Relaxed structures: GaAl2As2Sb

Films of GaAl2As2Sb with (11-20) faces were cut to different thicknesses. Each has the bulk's composition, and bare surfaces. Indices refer to the conventional cell of the ordered crystal (P3m1). The in-plane lattice was held at the bulk's, and all atoms relaxed.

GaAl2As2Sb (P3m1), relaxed in PBEsol (VASP):
{"group": "P3m1", "cell": {"a": 4.129, "c": 10.121}, "sites": [["Al", "1b", "1/3", "2/3", 0.0149], ["Al", "1c", "2/3", "1/3", 0.3335], ["As", "1b", "1/3", "2/3", 0.2583], ["As", "1c", "2/3", "1/3", 0.5767], ["Ga", "1a", 0, 0, 0.6529], ["Sb", "1a", 0, 0, 0.9136]]}

The (11-20) surface of GaAl2As2Sb (P3m1), 4.1 Å film, relaxed in PBEsol (VASP):
12
Lattice="10.1207 0 0 0 7.1516 0 0 0 15.0646" pbc="T T F"
Sb 0.984 5.778 6.039
As 7.699 3.331 6.347
As 4.386 1.037 6.365
Ga 3.314 6.168 7.222
Al 6.603 1.379 7.329
Al 9.906 3.762 7.297
Al 6.603 4.955 7.736
Al 9.906 0.186 7.768
Ga 3.314 2.592 7.843
As 4.386 4.613 8.7
As 7.699 6.907 8.717
Sb 0.984 2.202 9.026

The (11-20) surface of GaAl2As2Sb (P3m1), 6.2 Å film, relaxed in PBEsol (VASP):
18
Lattice="10.1207 0 0 0 7.1516 0 0 0 17.1292" pbc="T T F"
Sb 0.834 6.03 6.082
As 4.287 1.189 6.339
As 7.489 3.583 6.352
Al 9.863 3.757 6.866
Ga 3.339 6.159 6.928
Al 6.626 1.388 6.989
Sb 1.008 2.173 8.565
Ga 3.689 2.183 8.565
As 4.372 4.613 8.565
Al 6.87 4.559 8.565
Al 0.059 6.828 8.565
As 7.681 6.949 8.565
Al 6.626 1.388 10.14
Ga 3.339 6.159 10.201
Al 9.863 3.757 10.264
As 4.287 1.189 10.791
As 7.489 3.583 10.778
Sb 0.834 6.03 11.047

The (11-20) surface of GaAl2As2Sb (P3m1), 8.3 Å film, relaxed in PBEsol (VASP):
24
Lattice="10.1207 0 0 0 7.1516 0 0 0 19.1938" pbc="T T F"
Sb 0.877 6.003 5.966
As 4.254 1.207 6.384
As 7.492 3.574 6.352
Al 9.842 3.838 6.946
Al 6.558 1.448 7.136
Ga 3.3 6.2 7.051
Al 10.104 6.951 8.312
Ga 3.578 2.284 8.504
Al 6.846 4.638 8.474
Sb 0.929 2.249 8.644
As 4.365 4.658 8.629
As 7.638 7.009 8.634
Sb 0.929 5.825 10.55
As 4.365 1.083 10.565
As 7.638 3.434 10.559
Al 6.846 1.062 10.72
Ga 3.578 5.86 10.69
Al 10.104 3.375 10.882
Ga 3.3 2.624 12.143
Al 6.558 5.024 12.058
Al 9.842 0.262 12.248
As 4.254 4.783 12.81
As 7.492 7.15 12.842
Sb 0.877 2.428 13.228
